Relaxed structures: RuCoNiSi6

In RuCoNiSi6, every Si atom was replaced by Al or Ge. Each began in the structure of RuCoNiSi6, and the atoms and the lattice relaxed within its symmetry.

RuCoNiGe6 (P3m1), relaxed in PBEsol (Quantum ESPRESSO):
{"group": "P3m1", "cell": {"a": 4.004, "c": 9.987}, "sites": [["Co", "1a", 0, 0, 0.0088], ["Ge", "1a", 0, 0, 0.2465], ["Ge", "1a", 0, 0, 0.7688], ["Ge", "1b", "1/3", "2/3", 0.0796], ["Ge", "1b", "1/3", "2/3", 0.5736], ["Ge", "1c", "2/3", "1/3", 0.4097], ["Ge", "1c", "2/3", "1/3", 0.9236], ["Ni", "1b", "1/3", "2/3", 0.3261], ["Ru", "1c", "2/3", "1/3", 0.6633]]}

RuCoNiGe6 (P3m1), held on the lattice of RuCoNiSi6, relaxed in PBEsol (Quantum ESPRESSO):
{"group": "P3m1", "cell": {"a": 3.802, "c": 9.597}, "sites": [["Co", "1a", 0, 0, 0.0094], ["Ge", "1a", 0, 0, 0.2459], ["Ge", "1a", 0, 0, 0.7713], ["Ge", "1b", "1/3", "2/3", 0.0817], ["Ge", "1b", "1/3", "2/3", 0.5681], ["Ge", "1c", "2/3", "1/3", 0.4091], ["Ge", "1c", "2/3", "1/3", 0.9247], ["Ni", "1b", "1/3", "2/3", 0.3253], ["Ru", "1c", "2/3", "1/3", 0.6647]]}
